Computed properties of CoPdGe (P4/nmm)

This crystal was modelled from IrPdGe (P4/nmm; itself made from PdNiGe by substitution) by replacing Ir by Co.

r2SCAN: meta-GGA DFT (VASP), gave the structure
PBEsol: plane-wave DFT (VASP), relaxed for itself
SevenNet-0: machine-learned potential, relaxed for itself
MS2: meta-GGA DFT (VASP), at the r2SCAN geometry

Computing times, on virtual CPUs of a shared Intel Xeon server
Method | k-points | One run
r2SCAN (VASP) | 9×9×6 | 5.9 min on 4 CPUs
PBEsol (VASP) | 9×9×6 | 2.9 min on 1 CPU
MS2 (VASP) | 9×9×6 | 10 min on 2 CPUs
SevenNet-0 | n/a | under 1 s on 1 CPU
One run is the wall time to compute the 6-atom cell from scratch, at fixed geometry with those k-points, plus any analysis of its bands, orbitals and charges, which differs between methods.

r2SCAN tends to overstate a metal's moments. The density of states is a broadened average over interpolated bands, and can be 20% or more from the value at the Fermi level itself. Bulk CoPdGe was computed with parallel spins. At its relaxed geometry under PBEsol, the lower of two antiparallel starts ends within 15 meV per magnetic atom, so the true order is left open. That test may not hold for r2SCAN, which finds much larger moments.

{"space_group": "P4/nmm (No. 129, origin choice 1)", "abc_angstrom": [3.593, 3.593, 6.3], "angles": [90, 90, 90], "sites": [["Ge", "2c", 0.5, 0, 0.244], ["Pd", "2c", 0, 0.5, 0.3638], ["Co", "2a", 0, 0, 0]]}

At 0 K, SevenNet-0 finds no imaginary vibration in a supercell of 48 atoms.

Property | Method and value
Formation energy (eV/atom) | r2SCAN gives −0.245, PBEsol gives −0.355, SevenNet-0 gives −0.416
Spin moment per atom (μB) | r2SCAN gives 0.29, PBEsol gives 0.14, MS2 gives 0.28
Volume per atom (Å³) | r2SCAN gives 13.56, PBEsol gives 13.22, SevenNet-0 gives 13.70
Bulk modulus (GPa) | SevenNet-0 gives 163
Density of states at E_F (states/eV per atom) | r2SCAN gives 0.59, PBEsol gives 0.98, MS2 gives 0.33

It has no band gap in r2SCAN, and the states at the Fermi level are mainly Co d. Local-orbital PBEsol in the program CP2K has no result, as it didn't converge within the allowed steps.